Relaxed structures: SiO2

Films of SiO2 with (100) faces were cut to different thicknesses. Each has the bulk's composition, and bare surfaces. The in-plane lattice was held at the bulk's, and all atoms relaxed.

The (100) surface of SiO2 (P43212), 7.5 Å film, relaxed in PBEsol:
18
Lattice="5.0314 0 0 0 7.0155 0 0 0 19.531" pbc="T T F"
O 0.574 0.446 7.48
O 3.09 1.308 7.48
Si 4.182 0.382 8.252
Si 1.667 1.372 8.252
O 1.088 2.874 8.394
O 3.603 5.896 8.394
O 1.949 0.793 9.766
O 4.465 0.961 9.765
Si 0.628 3.625 9.766
O 4.042 3.785 9.765
O 1.526 4.984 9.766
Si 3.143 5.145 9.765
O 1.088 2.874 11.137
O 3.603 5.896 11.137
Si 4.182 0.382 11.279
Si 1.667 1.372 11.279
O 0.574 0.446 12.051
O 3.09 1.308 12.051

The (100) surface of SiO2 (P43212), 12.6 Å film, relaxed in PBEsol:
30
Lattice="5.0314 0 0 0 7.0155 0 0 0 24.5623" pbc="T T F"
O 0.995 3.326 6.681
O 2.916 1.35 7.062
O 0.487 0.636 7.304
Si 1.424 2.068 7.435
Si 4.001 0.309 7.465
O 3.612 5.905 8.037
O 1.513 2.181 9.105
Si 3.595 5.226 9.544
O 4.619 3.992 9.649
O 2.098 4.731 9.845
Si 1.089 3.466 9.99
O 3.999 6.467 10.511
O 1.091 2.998 11.552
Si 4.009 7.005 12.047
O 2.985 1.236 12.177
O 0.469 0.517 12.385
Si 1.493 1.764 12.515
O 3.607 5.771 13.01
O 1.484 2.303 14.051
Si 3.604 5.304 14.572
O 4.613 4.038 14.717
O 2.103 4.778 14.913
Si 1.08 3.543 15.018
O 4.028 6.589 15.457
O 1.096 2.864 16.525
Si 1.485 1.445 17.097
Si 3.939 6.702 17.127
O 3.003 1.118 17.258
O 0.401 0.404 17.5
O 3.51 5.443 17.881
